Ti5S7Se3 (P3m1)

Ti5S7Se3 was built from Hf5S7Se3 (P3m1; itself made from HfS2 by substitution) by replacing Hf by Ti.

Method
We optimised the atoms and lattice with plane-wave PBE+D3(BJ), keeping the symmetry. We then ran r2SCAN+D3(BJ) on the result.

Computing times, on virtual CPUs of a shared Intel Xeon (Granite Rapids) server
Method | k-points | One run
PBE+D3(BJ) | 10×10×1 | 84 s on 1 CPU
r2SCAN+D3(BJ) | 10×10×1 | 79 s on 1 CPU
One run is the wall time to compute the 15-atom cell from scratch, at fixed geometry with those k-points, plus any analysis of its bands, orbitals and charges, which differs between methods.

The density of states is a broadened average over interpolated bands, and can be 20% or more from the value at the Fermi level itself. The formation energy's elemental references include the S8 molecule.

Structure
The crystal is trigonal (P3m1). Its primitive cell in extended XYZ format, in Å:
15
Lattice="3.3923 0 0 -1.6962 -2.9378 0 0 0 -28.1347" pbc="T T T"
S 0 0 -24.054
S 0 -1.959 -26.71
S 0 -1.959 -21.222
S 0 -1.959 -15.507
S 0 0 -6.896
S 0 0 -1.406
S 0 -1.959 -4.064
Se 0 0 -18.509
Se 0 0 -12.789
Se 0 -1.959 -9.6
Ti 1.696 -0.979 -28.125
Ti 1.696 -0.979 -22.642
Ti 1.696 -0.979 -16.885
Ti 1.696 -0.979 -11.193
Ti 1.696 -0.979 -5.475

Properties
Method | Formation energy (eV/atom) | Volume per atom (Å³) | Density of states within 0.4 eV of E_F (states/eV per atom)
PBE+D3(BJ) | −1.338 | 18.69 | 0.26
r2SCAN+D3(BJ) | n/a | n/a | 0.20

It has no band gap in PBE+D3(BJ), and the states at the Fermi level are mainly Ti d and S p.